Crystal record: Ga2AlBAs4 (Pmm2)

Ga2AlBAs4 was modelled from Ga2AlBN4 (Pmm2; itself made from BN by substitution) by replacing N by As.

How was it computed?
The geometry is from r2SCAN+D3(BJ) (our DFT code, 500 eV cutoff) under symmetry constraints. Single-point runs followed with LDA (VASP). Values from rVV10 (our DFT code) follow a separate relaxation.

Computing times, on virtual CPUs of a shared Intel Xeon (Granite Rapids) server
Method | k-points | One run
r2SCAN+D3(BJ) (our DFT code) | 7×3×4 | 2.1 min on 1 CPU
r2SCAN+D3(BJ) (VASP) | 7×3×4 | not given
rVV10 (our DFT code) | 7×3×4 | 76 s on 1 CPU
LDA (VASP) | 7×3×4 | not given
r2SCAN+D4 (VASP) | 7×3×4 | not given
One run is the wall time to compute the 8-atom cell from scratch, at fixed geometry with those k-points, plus any analysis of its bands, orbitals and charges, which differs between methods.

A machine-learned potential finds that this structure, once disturbed, distorts and gains at least 481 meV per atom.

Where are the atoms?
{"space_group": "Pmm2 (No. 25)", "abc_angstrom": [3.856, 7.342, 6.791], "angles": [90, 90, 90], "sites": [["B", "1b", 0, 0.5, 0.1631], ["As", "1c", 0.5, 0, 0.6669], ["As", "1b", 0, 0.5, 0.8683], ["As", "1a", 0, 0, 0.1664], ["As", "1d", 0.5, 0.5, 0.3056], ["Al", "1d", 0.5, 0.5, 0.6676], ["Ga", "1c", 0.5, 0, 0.9996], ["Ga", "1a", 0, 0, 0.4958]]}

What does the calculation predict?
Property | r2SCAN+D3(BJ) | rVV10 | LDA
Band gap (eV) | 0.60 | 0.00 | 0.31
Formation energy (eV/atom) | 0.249 | 0.320 | n/a
Volume per atom (Å³) | 24.03 | 25.05 | n/a
Highest TO phonon at Γ (cm⁻¹) | n/a | 614 | n/a

In r2SCAN+D3(BJ) the gap is indirect; the valence edge is mainly As p; the conduction edge is mainly B s and As s. The machine-learned potential MACE-MPA-0+D3(BJ) has no result, as it relaxes the crystal to another structure.

What is known of its stability?
At 0 K, rVV10 finds it unstable, with imaginary vibration at the zone centre (down to 164i cm⁻¹). In r2SCAN+D3(BJ) it is unstable against its elements.